Relaxed structures: Li2VF6

In Li2VF6, one Li atom in 8 was replaced by Zn or Pb. All runs used one cell of 36 atoms, in which the atoms and the lattice relaxed.

Zn substituting for Li in Li2VF6 (P42/mnm), 1 in 8, spin-polarized, relaxed in PBEsol:
36
Lattice="-4.6082 4.6082 0 -4.6214 -4.6214 0 4.6148 0.0066 8.9888" pbc="T T T"
F -5.91 -1.302 0.015
V -4.615 -0.007 0.011
F -3.32 1.288 0.015
F -3.72 -0.902 1.393
F -5.51 0.888 1.393
F -0.895 0.895 1.403
F -3.713 3.713 1.403
Li -2.311 -2.311 1.46
Li -2.304 2.304 1.481
Li -4.615 -0.007 2.969
Zn 0 0 3.016
F -3.203 -3.203 3.078
F -6.035 -1.427 3.142
F -1.419 -1.419 3.078
F -3.194 1.414 3.142
V -2.311 -2.311 4.541
F -3.599 -1.022 4.479
F 0.951 -0.951 4.513
F -5.63 1.009 4.479
F -0.951 0.951 4.513
V -2.304 2.304 4.503
F -3.203 1.406 5.839
F -1.406 3.203 5.839
F -1.42 -1.42 5.9
F 1.42 1.42 5.9
Li -4.615 -0.007 5.965
Li 0 0 6.062
Li -2.311 -2.311 7.497
Li -2.304 2.304 7.507
F -0.901 -3.721 7.565
F -3.721 -0.901 7.565
F 0.898 -0.898 7.619
F -0.898 0.898 7.619
V -4.615 -0.007 8.922
F -3.325 1.283 8.986
F -1.283 3.325 8.986

Pb substituting for Li in Li2VF6 (P42/mnm), 1 in 8, spin-polarized, relaxed in r2SCAN:
36
Lattice="-4.5042 4.5792 -0.0073 -4.8834 -4.9661 -0.3916 5.0565 0.541 9.518" pbc="T T T"
V -4.776 -0.233 -0.082
F -6.012 -1.509 0.165
F -3.798 3.287 0.952
F -1.065 0.687 1.132
F -3.73 -0.912 1.349
F -5.558 0.837 1.287
Li -2.438 1.972 1.283
Li -2.038 -1.964 1.55
Pb 0.708 0.188 2.936
F -2.988 -2.804 3.036
Li -4.585 -0.02 2.99
F -1.18 -1.185 3.202
F -2.814 1.861 3.239
F -6.007 -1.306 3.286
F -3.458 -0.78 4.506
F -5.393 1.131 4.484
V -2.154 -2.092 4.589
F -0.614 1.183 4.712
V -1.973 2.49 4.831
F 1.143 -0.786 5.037
Li -4.669 -0.097 5.883
F -2.844 1.492 6.027
F -1.343 -1.284 6.068
F 1.744 1.828 6.171
F -1.083 3.345 6.256
Li 0.095 0.124 6.4
Li -2.413 -2.443 7.371
F -3.661 -0.932 7.414
F -0.894 -3.656 7.465
Li -1.991 2.559 7.891
F 1.065 -0.698 8.05
F -0.653 1.111 8.021
F -3.215 1.212 8.986
F 3.531 -0.901 9.246
F 1.614 1.571 9.246
V 0.384 4.937 9.178

Pb substituting for Li in Li2VF6 (P42/mnm), 1 in 8, spin-polarized, relaxed in PBEsol:
36
Lattice="-4.5198 4.5585 0.0128 -5.1018 -5.1432 -0.1629 4.9541 0.462 9.3034" pbc="T T T"
V -4.803 -0.262 0.06
F -6.015 -1.494 0.378
F -3.687 3.36 1.024
F -1.016 0.757 1.151
Li -2.588 1.816 1.342
F -5.486 0.871 1.42
F -3.689 -0.874 1.461
Li -2.114 -2.061 1.585
F -3.143 -3.03 2.953
Pb 0.573 0.177 3.036
Li -4.448 0.171 3.075
F -1.364 -1.317 3.255
F -3.06 1.548 3.277
F -1.527 3.506 3.615
V -2.375 -2.298 4.548
F -3.721 -1.025 4.505
F -5.596 0.929 4.514
F -0.814 1.083 4.761
V -2.213 2.337 4.833
F 0.853 -1.005 5.064
F -3.373 -3.378 5.656
Li -5.038 -0.435 5.923
F -1.643 -1.528 6.095
F -3.008 1.324 6.066
F -1.291 3.265 6.181
Li -0.288 -0.222 6.428
Li -2.776 -2.763 7.355
F -1.216 -3.94 7.503
F -3.994 -1.222 7.466
Li -2.113 2.461 7.816
F 0.909 -0.846 7.99
F -0.835 0.971 7.956
F -3.516 0.964 8.957
V 0.316 4.866 9.011
F 1.483 1.48 9.06
F -1.032 3.589 9.147
